Relaxed structures: Co3Pt

Films of Co3Pt with (111) faces were cut to different thicknesses. Each has the bulk's composition, and bare surfaces. The in-plane lattice was held at the bulk's, and all atoms relaxed.

The (111) surface of Co3Pt (Pm-3m), 4.2 Å film, spin-polarized, relaxed in PBEsol (VASP):
8
Lattice="5.0978 0 0 -2.5489 4.4148 0 0 0 15.0811" pbc="T T F"
Pt 2.549 1.472 6.497
Co 0 1.406 6.581
Co -1.331 3.712 6.581
Co 1.331 3.712 6.581
Co 1.218 0.703 8.5
Co 3.88 0.703 8.5
Co 2.549 3.009 8.5
Pt 0 2.943 8.584

The (111) surface of Co3Pt (Pm-3m), 6.2 Å film, spin-polarized, relaxed in PBEsol (VASP):
12
Lattice="5.0978 0 0 -2.5489 4.4148 0 0 0 17.1621" pbc="T T F"
Pt 2.549 1.472 6.488
Co 0 1.414 6.572
Co -1.325 3.708 6.572
Co 1.325 3.708 6.572
Co 1.274 0.736 8.581
Co 3.823 0.736 8.581
Pt 0 2.943 8.581
Co 2.549 2.943 8.581
Co 2.549 0.058 10.59
Co 1.325 2.178 10.59
Co 3.773 2.178 10.59
Pt 0 0 10.674

The (111) surface of Co3Pt (Pm-3m), 8.3 Å film, spin-polarized, relaxed in PBEsol (VASP):
16
Lattice="5.0978 0 0 -2.5489 4.4148 0 0 0 19.2432" pbc="T T F"
Pt 2.549 1.472 6.473
Co 0 1.403 6.57
Co -1.334 3.713 6.57
Co 1.334 3.713 6.57
Co 1.259 0.727 8.53
Co 3.839 0.727 8.53
Co 2.549 2.961 8.53
Pt 0 2.943 8.613
Pt 0 0 10.63
Co -1.259 2.216 10.713
Co 1.259 2.216 10.713
Co 0 4.397 10.713
Co 0 1.54 12.673
Co -1.215 3.645 12.673
Co 1.215 3.645 12.673
Pt 2.549 1.472 12.771
